Orthorhombic MnFe2Ir4Ni5 from first principles

This crystal was built from MnFe2Co4Ni5 (Pmmm; itself made from Ni3Fe by substitution) by replacing Co by Ir.

Structure relaxed by PBEsol in a DFT program. Relaxed separately: the machine-learned potential PET-OMat-S.

Computing times, on virtual CPUs of a shared Intel Xeon (Granite Rapids) server
Method | k-points | One run
PBEsol | 9×9×3 | 2.2 min on 8 CPUs
PET-OMat-S | n/a | under 1 s on 1 CPU
One run is the wall time to compute the 12-atom cell from scratch, at fixed geometry with those k-points, plus any analysis of its bands, orbitals and charges, which differs between methods.

The density of states is a broadened average over interpolated bands, and can be 20% or more from the value at the Fermi level itself. The formation energy's elemental references include antiferromagnetic fcc Mn. Bulk MnFe2Ir4Ni5 was computed with parallel spins. At its relaxed geometry under PBEsol, the lower of two antiparallel starts ends within 15 meV per magnetic atom, so the true order is left open.

The crystal is orthorhombic (Pmmm). Its primitive cell in POSCAR format:
MnFe2Ir4Ni5
1.0
0 3.6797 0
0 0 3.5945
10.8615 0 0
Mn Fe Ir Ni
1 2 4 5
Direct
0 0 0.5
0 0 0.8367
0 0 0.1633
0.5 0 0
0 0.5 0.3264
0 0.5 0.6736
0.5 0.5 0.5
0 0.5 0
0.5 0.5 0.8375
0.5 0.5 0.1625
0.5 0 0.3277
0.5 0 0.6723

Property | Method and value
Formation energy (eV/atom) | PBEsol gives −0.061, PET-OMat-S gives −0.088
Spin moment per atom (μB) | PBEsol gives 0.94
Volume per atom (Å³) | PBEsol gives 11.97, PET-OMat-S gives 12.42
Bulk modulus (GPa) | PET-OMat-S gives 183
Density of states within 0.4 eV of E_F (states/eV per atom) | PBEsol gives 1.13

It has no band gap in PBEsol, and the states at the Fermi level are mainly Ni d and Ir d.

At 0 K, PET-OMat-S finds no imaginary vibration in a supercell of 48 atoms.